Relaxed structures from a DFT study of S on F's site in MgF2 (P42/mnm)

They can include metastable forms and reference structures, such as a clean host or a free molecule. Learned potentials proposed many of the starting structures, and made any amorphous part.

A periodic cell (F51Mg26S, charge +1), relaxed in r2SCAN:
78
Lattice="9.2388 0 -3.0447 0 4.6194 -9.1341 4.6194 9.2388 0" pbc="T T T"
F 10.002 7.948 -11.002
Mg 6.869 6.944 -10.672
F 8.381 10.08 -10.664
Mg 11.504 11.468 -10.663
F 10.149 12.904 -10.704
F 8.098 5.402 -10.595
F 3.438 8.033 -9.394
Mg 4.716 4.522 -9.169
Mg 4.705 9.448 -9.244
F 10.647 10.515 -9.162
F 12.445 12.357 -9.16
Mg 9.205 4.585 -9.122
F 5.922 6.085 -9.131
F 7.814 7.831 -9.136
Mg 9.164 9.242 -9.054
F 6.116 10.685 -9.119
F 7.895 12.448 -9.146
F 10.504 5.949 -8.848
S 1.369 6.428 -8.532
Mg 3.542 7.196 -7.694
F 5.585 3.636 -7.627
F 3.878 5.381 -7.614
F 8.199 5.433 -7.619
Mg 6.945 6.895 -7.619
Mg 11.519 6.915 -7.598
F 5.324 8.199 -7.608
F 10.112 8.338 -7.598
F 3.724 10.103 -7.632
F 8.312 10.176 -7.583
Mg 11.564 11.498 -7.6
Mg 6.97 11.623 -7.598
F 5.475 12.914 -7.635
F 12.976 10.175 -7.542
Mg 9.203 4.602 -6.152
F 3.237 3.227 -6.07
F 7.819 3.186 -6.065
Mg 4.694 4.53 -6.06
F 10.598 6.002 -6.081
F 5.967 6.055 -6.109
F 7.78 7.875 -6.133
Mg 9.219 9.237 -6.071
F 10.615 10.619 -6.087
F 6.046 10.651 -6.13
F 3.235 7.941 -6
Mg 4.638 9.361 -6.004
F 8.263 5.561 -4.657
Mg 2.302 2.313 -4.575
Mg 6.898 2.273 -4.574
F 0.841 3.612 -4.568
F 10.126 3.756 -4.629
F 3.763 5.57 -4.612
Mg 11.477 6.903 -4.597
Mg 6.9 6.973 -4.59
F 10.107 8.315 -4.554
F 8.299 10.145 -4.564
F 5.567 3.714 -4.544
F 5.542 8.38 -4.546
F 12.886 10.098 -4.528
Mg 9.112 4.657 -3.183
F 7.799 3.198 -3.077
F 3.256 3.273 -3.121
Mg 4.643 4.68 -3.085
F 12.386 7.719 -3.051
F 1.422 1.407 -3.017
F 5.954 1.414 -3.039
F 10.607 5.92 -3.047
F 6.047 6.073 -3.043
F 7.844 7.842 -3.049
F 3.197 7.855 -3.035
Mg 13.638 9.14 -2.989
Mg 4.628 9.236 -2.987
Mg 9.202 9.255 -3.046
Mg 2.366 2.439 -1.619
F 5.62 3.836 -1.563
F 3.752 5.641 -1.601
F 3.677 0.908 -1.465
Mg 6.969 6.963 -1.53
F 5.545 8.385 -1.419

A periodic cell (F51Mg26S, charge +3), relaxed in r2SCAN:
78
Lattice="9.2388 0 -3.0447 0 4.6194 -9.1341 4.6194 9.2388 0" pbc="T T T"
F 8.329 5.507 -10.671
Mg 6.882 6.9 -10.662
F 10.19 8.116 -10.708
F 8.383 10.098 -10.659
Mg 11.438 11.47 -10.654
F 10.115 12.903 -10.665
Mg 9.174 4.52 -9.168
Mg 4.661 4.579 -9.163
F 10.574 6.119 -9.248
F 2.985 7.788 -9.173
F 7.807 7.873 -9.171
F 12.477 12.316 -9.165
F 6.044 5.999 -9.094
Mg 4.609 9.245 -9.131
F 10.677 10.495 -9.108
F 6.046 10.574 -9.115
F 7.85 12.461 -9.133
Mg 9.138 9.304 -9.034
S 2.054 6.861 -7.764
F 5.569 3.587 -7.715
F 0.924 3.747 -7.654
F 8.393 5.508 -7.658
Mg 7.068 6.904 -7.658
F 3.662 10.116 -7.662
F 9.983 8.281 -7.57
Mg 11.557 11.481 -7.583
Mg 6.93 11.579 -7.641
F 3.923 5.451 -7.488
Mg 11.403 7.003 -7.477
F 5.289 8.142 -7.477
F 8.302 10.191 -7.548
F 13.052 10.277 -7.415
Mg 4.417 6.91 -6.228
F 3.214 3.198 -6.101
F 7.742 3.258 -6.068
Mg 4.8 4.222 -6.094
Mg 9.227 4.537 -6.125
F 6.059 5.921 -6.115
F 10.65 5.912 -6.086
F 7.766 7.856 -6.105
F 10.621 10.625 -6.051
F 6.022 10.677 -6.138
Mg 9.193 9.251 -6.033
Mg 4.495 9.602 -6.01
F 3.145 8.182 -5.665
F 3.783 5.686 -4.796
F 5.422 8.176 -4.736
Mg 2.308 2.295 -4.612
F 10.08 3.569 -4.57
F 0.896 3.673 -4.62
F 8.338 5.526 -4.637
F 10.078 8.251 -4.563
F 8.437 0.926 -4.499
Mg 6.968 2.245 -4.529
F 5.555 3.662 -4.458
Mg 11.471 6.846 -4.535
Mg 7.022 6.942 -4.536
F 8.32 10.157 -4.534
F 3.192 3.322 -3.164
Mg 9.135 4.614 -3.137
F 6.028 6.032 -3.053
F 6.086 10.552 -3.086
F 6.038 1.331 -3.033
F 7.828 3.198 -3.004
Mg 4.634 4.654 -3.029
F 10.597 5.88 -3.033
F 12.347 7.736 -3.024
F 3.202 7.809 -2.956
F 7.806 7.858 -3.014
Mg 13.682 9.062 -3.025
Mg 4.654 9.165 -2.991
Mg 9.227 9.226 -3.034
Mg 2.367 2.358 -1.732
F 3.683 0.946 -1.464
F 5.434 3.643 -1.481
F 3.682 5.485 -1.509
Mg 6.949 6.906 -1.501
F 5.544 8.319 -1.437

A periodic cell (F51Mg26S, charge +2, atomic moments summing to 0.7 μB), relaxed in r2SCAN:
78
Lattice="9.2388 0 -3.0447 0 4.6194 -9.1341 4.6194 9.2388 0" pbc="T T T"
F 10.051 8.072 -10.806
Mg 6.829 6.95 -10.671
F 8.325 10.07 -10.671
Mg 11.486 11.457 -10.681
F 10.185 12.938 -10.722
F 8.09 5.403 -10.597
F 3.476 7.874 -9.306
Mg 4.692 4.451 -9.19
F 7.845 7.796 -9.175
Mg 4.647 9.448 -9.246
F 10.596 10.565 -9.157
F 7.933 12.341 -9.169
F 12.459 12.317 -9.169
Mg 9.14 4.533 -9.106
Mg 9.132 9.284 -9.052
F 6.015 10.748 -9.139
F 10.38 6.056 -8.965
F 5.773 6.169 -9.023
S 1.466 6.58 -8.075
F 3.701 5.207 -7.656
Mg 4.077 7.036 -7.651
F 5.624 3.679 -7.634
F 0.934 3.82 -7.638
F 8.184 5.401 -7.605
Mg 7.043 6.938 -7.628
Mg 11.546 6.947 -7.638
F 5.498 8.372 -7.641
F 10.141 8.367 -7.624
F 3.669 10.084 -7.643
F 8.239 10.117 -7.565
Mg 11.552 11.489 -7.596
Mg 6.943 11.609 -7.617
F 12.931 10.138 -7.542
F 5.764 6.181 -6.266
F 3.266 3.145 -6.079
F 7.865 3.148 -6.07
Mg 4.669 4.466 -6.077
Mg 9.227 4.568 -6.126
F 10.582 6.011 -6.13
F 3.364 7.848 -6.066
F 7.835 7.815 -6.106
Mg 9.225 9.239 -6.069
F 5.967 10.733 -6.137
F 10.587 10.653 -6.073
Mg 4.614 9.397 -6.024
F 3.698 5.519 -4.664
F 8.203 5.511 -4.684
Mg 2.295 2.293 -4.591
Mg 6.912 2.283 -4.563
F 0.894 3.677 -4.582
F 5.627 3.776 -4.56
Mg 11.469 6.902 -4.618
Mg 6.874 6.985 -4.6
F 10.136 8.332 -4.565
F 5.569 8.434 -4.564
F 8.261 10.102 -4.564
F 10.163 3.694 -4.535
F 12.926 10.126 -4.5
F 3.295 3.247 -3.158
Mg 9.074 4.682 -3.175
Mg 4.63 4.689 -3.11
F 10.562 5.942 -3.069
F 5.979 6.114 -3.07
F 12.417 7.687 -3.063
F 7.858 7.802 -3.059
Mg 9.198 9.237 -3.062
F 1.411 1.448 -3
F 5.922 1.44 -3.04
F 7.843 3.168 -3.039
F 3.227 7.831 -3.048
Mg 13.642 9.13 -2.996
Mg 4.633 9.249 -2.992
Mg 2.451 2.44 -1.657
F 5.595 3.851 -1.567
F 3.66 5.551 -1.615
F 3.641 0.865 -1.456
Mg 6.933 6.959 -1.546
F 5.571 8.435 -1.418

A periodic cell (F127Mg64S, charge -1), relaxed in r2SCAN:
192
Lattice="-9.2388 -9.2388 0 9.2388 -9.2388 0 0 -9.2388 12.1788" pbc="T T T"
S 0.887 -16.696 0
F -1.59 -15.162 0.001
Mg 0.132 -14.088 -0.001
F -3.238 -12.472 0
F 1.378 -12.462 0.001
F 5.99 -12.469 0
F 3.21 -10.672 0
F -6.037 -10.641 0
F -1.396 -10.65 0
Mg 9.037 -9.428 -0.001
Mg -0.004 -9.252 0
Mg 4.597 -9.269 0
Mg -4.637 -9.233 0
F -3.215 -7.845 0
F 1.379 -7.836 0
F 5.946 -7.838 0
F -5.85 -6.015 -0.001
F -1.395 -6.043 0
F 3.205 -6.028 0
Mg -4.592 -4.599 0
Mg -0.016 -4.633 0.001
F 1.389 -3.251 0
F -1.481 -1.564 0.002
Mg -2.337 -16.196 1.518
F -3.75 -14.784 1.543
F -5.547 -12.954 1.514
F -0.906 -12.996 1.508
Mg -6.951 -11.554 1.518
Mg -2.289 -11.591 1.506
Mg 2.273 -11.589 1.532
F -8.429 -10.265 1.542
F -3.698 -10.167 1.519
F 5.507 -10.172 1.534
F 0.916 -10.14 1.521
F 3.68 -8.354 1.522
F -0.918 -8.343 1.526
Mg -2.314 -6.941 1.527
Mg 2.302 -6.94 1.519
F -3.667 -5.503 1.55
F 0.901 -5.543 1.521
F -0.941 -3.754 1.533
F -1.222 -17.813 1.62
Mg 2.406 -16.078 1.598
F 3.714 -12.954 1.551
Mg 6.892 -11.588 1.563
F -5.483 -8.315 1.552
F 1.167 -14.485 1.719
Mg -0.012 -18.47 3.019
F -1.37 -15.286 3.025
Mg -4.635 -13.859 3.039
F -7.837 -12.489 3.05
F -3.225 -12.465 3.037
F -1.389 -10.664 3.038
F -6.027 -10.644 3.034
F 3.225 -10.647 3.046
Mg 0 -9.255 3.048
Mg -4.615 -9.249 3.045
Mg 4.61 -9.241 3.046
F 1.383 -7.84 3.039
F 3.206 -6.027 3.044
Mg -0.006 -4.631 3.047
F 1.407 -17.072 3.121
F -3.298 -17.031 3.078
F 3.315 -15.283 3.142
Mg 4.634 -13.854 3.07
Mg -0.006 -13.812 3.071
F 6.002 -12.464 3.086
F 1.339 -12.347 3.121
F 7.848 -10.714 3.086
F -3.213 -7.844 3.059
F -1.389 -6.042 3.052
F 0.899 -19.388 4.561
F -0.94 -17.586 4.564
F 3.714 -17.582 4.583
Mg -2.309 -16.161 4.554
Mg 2.31 -16.171 4.599
F -3.7 -14.748 4.562
F 0.927 -14.742 4.592
F 5.561 -14.749 4.597
F -0.942 -12.963 4.593
F 8.312 -12.976 4.575
F -5.542 -12.949 4.558
F 3.703 -12.943 4.587
Mg -2.319 -11.553 4.554
Mg 6.929 -11.556 4.593
Mg -6.943 -11.543 4.553
Mg 2.316 -11.522 4.59
F -3.703 -10.149 4.565
F 0.922 -10.116 4.59
F 5.531 -10.147 4.572
F 3.683 -8.353 4.574
F -0.922 -8.343 4.566
Mg -2.307 -6.934 4.578
Mg 2.301 -6.942 4.556
F 0.91 -5.537 4.562
F 1.39 -21.685 6.074
F -1.404 -19.886 6.108
Mg -4.614 -18.477 6.09
Mg -0.013 -18.475 6.075
F -3.228 -17.069 6.082
F 1.379 -17.068 6.103
F 6.015 -17.071 6.1
F -6.009 -15.267 6.06
F -1.388 -15.273 6.083
F 3.228 -15.267 6.118
Mg -4.625 -13.855 6.077
Mg 0.005 -13.863 6.096
Mg 4.613 -13.857 6.101
F -3.239 -12.446 6.074
F 1.391 -12.446 6.105
F 5.999 -12.446 6.104
F -6.008 -10.645 6.069
F -1.401 -10.646 6.072
F 3.231 -10.643 6.111
Mg -4.615 -9.239 6.091
Mg -0.011 -9.236 6.102
F 1.38 -7.83 6.075
F -1.385 -6.036 6.097
Mg 0.005 -4.623 6.082
F -0.945 -22.205 7.586
Mg -2.319 -20.793 7.625
Mg 2.314 -20.76 7.59
F -3.704 -19.389 7.615
F 0.919 -19.353 7.589
F -5.527 -17.582 7.596
F -0.925 -17.582 7.613
F 3.684 -17.59 7.607
Mg -6.929 -16.17 7.577
Mg -2.308 -16.17 7.602
Mg 2.3 -16.181 7.622
Mg 6.931 -16.161 7.627
F 0.91 -14.775 7.617
F -8.313 -14.743 7.584
F -3.678 -14.747 7.58
F 5.541 -14.747 7.615
F -0.925 -12.976 7.604
F -5.538 -12.944 7.593
F 3.698 -12.948 7.619
Mg -2.31 -11.556 7.586
Mg 2.298 -11.544 7.626
F -3.707 -10.147 7.607
F 0.904 -10.148 7.615
F -0.935 -8.345 7.614
F -5.923 -15.283 9.034
Mg -0.006 -23.052 9.107
F -3.227 -21.704 9.142
F 1.337 -21.587 9.059
F -1.39 -19.903 9.142
F 3.225 -19.885 9.135
Mg -4.616 -18.487 9.135
Mg -0.002 -18.493 9.131
Mg 4.61 -18.48 9.134
F -7.831 -17.072 9.053
F -3.215 -17.082 9.12
F 1.382 -17.078 9.14
F 5.941 -17.029 9.102
F -1.39 -15.279 9.127
F 3.206 -15.265 9.134
Mg -4.604 -13.851 9.108
Mg -0.006 -13.869 9.133
Mg 4.604 -13.86 9.136
F -3.236 -12.461 9.094
F 1.401 -12.486 9.13
F -1.391 -10.713 9.093
F 3.21 -10.642 9.146
F 7.871 -15.287 9.156
Mg -0.009 -9.233 9.16
F 1.167 -23.725 10.458
F 3.714 -22.193 10.627
Mg 2.273 -20.828 10.648
F 5.509 -19.408 10.646
F 8.017 -17.814 10.556
F -5.484 -17.555 10.627
Mg -6.832 -16.079 10.578
F 5.489 -14.786 10.632
F -3.667 -14.741 10.63
F -0.94 -12.991 10.647
Mg -2.346 -11.586 10.618
F 0.811 -10.267 10.637
F -0.905 -22.236 10.671
Mg -2.289 -20.83 10.673
F -3.699 -19.406 10.66
F 0.915 -19.379 10.658
F -0.919 -17.581 10.653
F 3.681 -17.591 10.658
Mg -2.315 -16.179 10.652
Mg 2.302 -16.178 10.659
Mg 6.904 -16.196 10.663
F 0.902 -14.78 10.658
F 3.692 -12.955 10.661
Mg 2.289 -11.556 10.662
Mg 4.623 -13.879 12.177

A periodic cell (F127Mg64S, charge +1), relaxed in r2SCAN:
192
Lattice="-9.2388 -9.2388 0 9.2388 -9.2388 0 0 -9.2388 12.1788" pbc="T T T"
F 1.382 -12.546 0.02
F 5.98 -12.49 0.009
F -6.035 -10.6 0.019
Mg 8.886 -9.416 0.048
F 1.383 -7.857 0.001
F 5.958 -7.855 -0.001
F -5.917 -5.986 0.037
F -1.419 -6.023 0.007
F 3.207 -6.025 0.002
Mg -4.588 -4.602 -0.001
Mg -0.015 -4.625 0.007
F -1.542 -1.562 0.006
S 1.178 -16.896 0.075
F 0.839 -15.4 0.972
Mg -2.396 -16.178 1.516
F -3.729 -14.752 1.513
F -0.831 -13.083 1.506
F 3.702 -12.975 1.546
F -5.539 -12.926 1.514
Mg -2.273 -11.611 1.511
Mg 2.294 -11.579 1.521
Mg -6.962 -11.543 1.523
F -8.444 -10.211 1.517
F -3.655 -10.22 1.519
F 0.892 -10.194 1.521
F 5.492 -10.181 1.529
F -0.922 -8.366 1.52
F 3.675 -8.362 1.518
Mg -2.301 -6.949 1.531
Mg 2.294 -6.94 1.513
F 0.903 -5.531 1.516
F -0.942 -3.734 1.532
F -1.1 -17.659 1.59
Mg 6.869 -11.608 1.569
F -5.336 -8.396 1.558
F -3.744 -5.565 1.567
Mg 2.749 -16.195 1.685
F 1.471 -17.043 3.045
F -1.378 -15.282 3.01
Mg -4.641 -13.854 3.035
F 1.382 -12.561 3.026
F -7.847 -12.459 3.044
F -3.176 -12.5 3.042
F -1.369 -10.711 3.042
F 3.186 -10.677 3.046
F -6.027 -10.63 3.031
Mg -0.004 -9.258 3.044
Mg 4.586 -9.256 3.046
F 1.385 -7.855 3.029
F -1.404 -6.029 3.045
F 3.214 -6.024 3.024
Mg -0.005 -4.625 3.038
Mg -0.001 -18.472 3.052
F -3.282 -17.057 3.058
Mg 4.648 -13.818 3.095
F 6.009 -12.46 3.087
F 7.822 -10.654 3.052
Mg -4.54 -9.326 3.076
F -3.195 -7.873 3.061
F 3.223 -15.168 3.172
Mg -0.12 -13.805 3.179
F 3.727 -17.564 4.545
F -3.698 -14.755 4.546
F -5.524 -12.929 4.548
Mg 2.3 -6.933 4.534
F 0.904 -5.534 4.547
F 0.91 -19.368 4.563
F -0.905 -17.555 4.559
Mg -2.332 -16.185 4.567
Mg 2.296 -16.18 4.638
F 0.875 -14.775 4.572
F 5.532 -14.769 4.592
F 3.704 -12.936 4.598
F 8.316 -12.947 4.552
Mg 2.295 -11.566 4.582
Mg -6.939 -11.543 4.559
Mg -2.321 -11.548 4.59
Mg 6.93 -11.535 4.587
F -3.699 -10.173 4.603
F 0.891 -10.184 4.562
F 5.511 -10.153 4.562
F -0.919 -8.352 4.561
F 3.679 -8.348 4.559
Mg -2.305 -6.935 4.573
F -0.943 -12.939 4.66
F -6.018 -15.257 6.04
F 1.385 -7.848 6.048
F 1.388 -21.689 6.071
F -1.412 -19.864 6.093
F 3.209 -19.861 6.071
Mg -0.014 -18.476 6.096
Mg 4.61 -18.469 6.102
F -3.235 -17.084 6.085
F 1.381 -17.075 6.118
F 6.011 -17.08 6.088
F -1.397 -15.274 6.079
F 3.205 -15.255 6.123
Mg -4.621 -13.852 6.067
Mg -0.003 -13.877 6.149
Mg 4.611 -13.854 6.113
F 1.382 -12.469 6.104
F -3.226 -12.45 6.097
F 6.001 -12.448 6.089
F -1.398 -10.632 6.095
F 3.194 -10.639 6.097
Mg -0.005 -9.241 6.091
Mg 4.6 -9.244 6.08
F -1.401 -6.026 6.087
Mg -0.009 -4.615 6.053
Mg -6.946 -16.172 7.533
F -0.941 -22.187 7.564
Mg -2.334 -20.78 7.605
Mg 2.303 -20.776 7.589
F -3.734 -19.386 7.608
F 0.902 -19.382 7.606
F -5.549 -17.566 7.596
F -0.922 -17.57 7.616
F 3.681 -17.58 7.612
Mg -2.316 -16.173 7.605
Mg 2.3 -16.175 7.647
Mg 6.914 -16.166 7.605
F -8.336 -14.767 7.561
F 0.911 -14.77 7.646
F 5.521 -14.758 7.624
F -3.683 -14.75 7.574
F -0.918 -12.954 7.635
F -5.526 -12.924 7.575
F 3.68 -12.941 7.627
Mg -2.297 -11.531 7.606
Mg 2.29 -11.536 7.627
F -3.713 -10.146 7.617
F 0.903 -10.126 7.634
F -0.918 -8.324 7.617
Mg -0.025 -23.087 9.044
F -5.953 -15.21 8.969
F -3.249 -21.692 9.121
F 1.371 -21.684 9.088
F -1.417 -19.877 9.12
F 3.207 -19.898 9.133
Mg -4.636 -18.465 9.117
Mg -0.009 -18.489 9.134
Mg 4.591 -18.491 9.133
F -3.238 -17.071 9.129
F 5.956 -17.067 9.1
F -7.818 -17.02 9.116
F -1.402 -15.265 9.131
F 7.839 -15.285 9.146
Mg -4.587 -13.825 9.078
Mg 4.59 -13.849 9.139
F -3.23 -12.45 9.099
F 1.384 -17.088 9.152
F 3.205 -15.259 9.154
Mg -0.007 -13.857 9.158
F 1.363 -12.416 9.167
F -1.376 -10.67 9.154
F 3.184 -10.604 9.157
Mg -0.008 -9.2 9.152
F 0.983 -23.88 10.546
Mg -6.75 -15.974 10.497
F -0.952 -22.181 10.563
F 3.686 -22.232 10.63
Mg -2.334 -20.785 10.628
Mg 2.283 -20.827 10.636
F -3.718 -19.395 10.631
F 8.121 -17.697 10.635
Mg -2.307 -16.171 10.649
Mg 6.841 -16.194 10.628
F -3.719 -14.766 10.627
Mg -2.373 -11.606 10.624
F 0.891 -19.425 10.659
F 5.498 -19.415 10.652
F -0.925 -17.59 10.66
F 3.681 -17.591 10.66
F -5.513 -17.525 10.665
Mg 2.294 -16.177 10.668
F 0.901 -14.769 10.671
F 5.492 -14.764 10.652
F -0.948 -12.975 10.665
F 3.691 -12.916 10.665
Mg 2.287 -11.512 10.677
F 0.898 -10.029 10.77
Mg -0.089 -23.082 12.021
F -1.462 -24.511 12.129
F -3.192 -21.735 12.167
F -1.378 -19.941 12.17
F 3.192 -19.934 12.168
Mg -4.554 -18.526 12.165
Mg -0.005 -18.499 12.175
Mg 4.575 -18.515 12.177
F -3.207 -17.088 12.172
Mg 4.588 -13.851 12.171
F 1.368 -12.437 12.172

A periodic cell (F127Mg64S, charge +3), relaxed in r2SCAN:
192
Lattice="-9.2388 -9.2388 0 9.2388 -9.2388 0 0 -9.2388 12.1788" pbc="T T T"
F -1.358 -15.279 0.034
F 1.38 -12.524 0.009
Mg 9.083 -9.362 0.005
Mg 4.589 -9.249 0
F 6.02 -7.854 0.002
F 1.344 -7.848 0.008
F 3.202 -6.035 0.016
Mg 4.593 -4.633 0.004
F 1.315 -3.17 0.014
F -1.438 -1.481 0.02
F -3.496 -7.691 0.186
S 1.641 -16.41 1.39
F -0.962 -17.621 1.531
Mg -2.371 -16.176 1.528
F 0.898 -14.963 1.51
F -3.701 -14.752 1.522
F -5.558 -12.97 1.522
F -0.863 -13.029 1.532
F 3.655 -13.007 1.521
Mg -6.953 -11.591 1.521
Mg -2.287 -11.604 1.524
Mg 6.864 -11.59 1.52
Mg 2.278 -11.546 1.524
F -3.651 -10.173 1.523
F 0.884 -10.176 1.522
F 5.509 -10.16 1.521
F -8.286 -10.021 1.519
F -5.622 -8.644 1.513
F -0.97 -8.402 1.521
F 3.675 -8.359 1.521
Mg -2.133 -6.896 1.518
Mg 2.282 -6.944 1.517
F 0.857 -5.54 1.521
F -3.724 -5.445 1.507
F -0.994 -3.77 1.519
Mg -4.972 -6.881 1.562
F -3.506 -7.69 2.838
F 1.183 -16.931 2.869
F -3.228 -17.087 3.048
F -1.35 -15.284 3.025
Mg -4.64 -13.869 3.04
F 1.378 -12.514 3.038
F -7.924 -12.409 3.029
F -6.023 -10.728 3.049
F -1.381 -10.704 3.049
F 3.208 -10.695 3.05
F 7.795 -10.736 3.027
Mg 4.589 -9.249 3.044
F 1.349 -7.841 3.029
F 3.208 -6.034 3.018
Mg -0.021 -4.614 3.05
Mg -0.162 -18.624 3.066
F 3.422 -15.283 3.129
F -3.218 -12.46 3.054
F 5.983 -12.419 3.061
Mg -4.604 -9.439 3.089
Mg -0.01 -9.265 3.052
F -1.435 -6.038 3.077
Mg -0.114 -13.768 3.183
Mg 4.589 -13.676 3.156
F 0.935 -19.322 4.516
F -0.899 -17.569 4.531
F 3.656 -17.597 4.486
F -3.688 -14.752 4.542
F 0.952 -14.774 4.526
F -5.556 -12.958 4.545
F -1.018 -8.348 4.519
Mg 2.296 -6.927 4.529
F 0.901 -5.512 4.548
Mg -2.33 -16.176 4.57
F 5.531 -14.699 4.59
F 8.285 -12.966 4.563
Mg -6.962 -11.576 4.577
Mg 6.907 -11.552 4.605
Mg -2.318 -11.543 4.604
Mg 2.268 -11.525 4.601
F -3.67 -10.112 4.605
F 0.876 -10.147 4.57
F 5.521 -10.15 4.558
F 3.677 -8.347 4.551
Mg -2.341 -6.882 4.615
Mg 2.44 -16.059 4.698
F -0.946 -12.946 4.67
F 3.649 -12.937 4.655
F -6.008 -15.261 6.034
F 1.358 -7.823 6.037
F 1.358 -21.675 6.085
F -1.38 -19.866 6.071
F 3.2 -19.864 6.062
Mg 0.01 -18.454 6.101
Mg 4.593 -18.476 6.121
F -3.234 -17.078 6.079
F 1.417 -17.036 6.063
F 5.956 -17.039 6.078
F -1.37 -15.288 6.067
F 7.833 -15.267 6.108
Mg 9.224 -13.858 6.077
Mg -4.62 -13.846 6.058
F 1.369 -12.459 6.105
F -3.242 -12.424 6.099
F 6.004 -12.431 6.109
F -1.401 -10.619 6.101
F 3.198 -10.632 6.101
Mg -0.03 -9.215 6.086
Mg 4.603 -9.24 6.075
F 3.27 -15.234 6.193
Mg -0.001 -13.872 6.153
Mg 4.633 -13.815 6.173
Mg -6.932 -16.169 7.513
F -0.928 -22.197 7.596
Mg -2.307 -20.773 7.613
Mg 2.294 -20.775 7.602
F -3.711 -19.373 7.6
F 0.909 -19.361 7.614
F -5.557 -17.571 7.6
F -0.928 -17.56 7.611
F 3.679 -17.573 7.623
Mg -2.325 -16.166 7.595
Mg 6.912 -16.166 7.634
F -8.32 -14.774 7.587
F 0.91 -14.774 7.64
F -3.677 -14.735 7.567
F -5.537 -12.919 7.563
F -0.931 -12.949 7.635
Mg -2.297 -11.514 7.615
Mg 2.287 -11.534 7.624
F -3.706 -10.122 7.623
F 0.917 -10.104 7.617
F -0.916 -8.307 7.621
Mg 2.293 -16.176 7.677
F 5.544 -14.75 7.655
F 3.684 -12.933 7.66
F -5.948 -15.21 8.981
Mg -4.583 -13.796 9.047
Mg 0.001 -23.122 9.075
F -3.25 -21.681 9.13
F 1.382 -21.722 9.128
F -1.406 -19.875 9.128
F 3.203 -19.88 9.128
Mg -4.644 -18.488 9.096
Mg -0.036 -18.466 9.14
Mg 4.602 -18.476 9.148
F -7.8 -17.019 9.135
F -3.294 -17.043 9.146
F -1.417 -15.269 9.129
Mg -0.02 -13.86 9.149
F -3.221 -12.417 9.122
F 1.345 -12.422 9.147
Mg 0.028 -9.193 9.132
F 1.354 -17.073 9.171
F 6.017 -17.084 9.156
F 3.216 -15.273 9.172
F 7.869 -15.287 9.163
Mg 4.601 -13.859 9.164
F -1.367 -10.602 9.166
F 3.198 -10.626 9.164
Mg -6.752 -16.041 10.456
F -0.936 -22.201 10.561
F 3.644 -22.198 10.579
Mg -2.322 -20.798 10.622
Mg 2.272 -20.771 10.628
F -3.675 -19.358 10.617
Mg -2.353 -16.138 10.619
F -3.738 -14.721 10.641
Mg -2.32 -11.539 10.623
F 0.961 -24.072 10.746
F 0.873 -19.399 10.653
F 5.526 -19.384 10.666
F -5.593 -17.595 10.732
F -1.025 -17.602 10.704
F 3.676 -17.588 10.671
F 8.393 -17.522 10.724
Mg 2.287 -16.174 10.681
Mg 6.911 -16.171 10.664
F 0.897 -14.756 10.671
F 5.541 -14.759 10.681
F -0.952 -12.96 10.664
F 3.675 -12.963 10.676
Mg 2.276 -11.572 10.65
F 0.961 -10.04 10.735
Mg -0.118 -23.011 12.062
Mg 4.593 -22.926 12.081
Mg -4.598 -18.672 12.135
F -5.874 -15.323 12.116
F -1.432 -15.278 12.14
F -3.217 -21.706 12.172
F 5.983 -21.656 12.153
F -6.014 -19.969 12.176
F -1.381 -19.955 12.175
F 3.209 -19.938 12.174
Mg -0.014 -18.513 12.171
Mg -0.019 -13.856 12.171
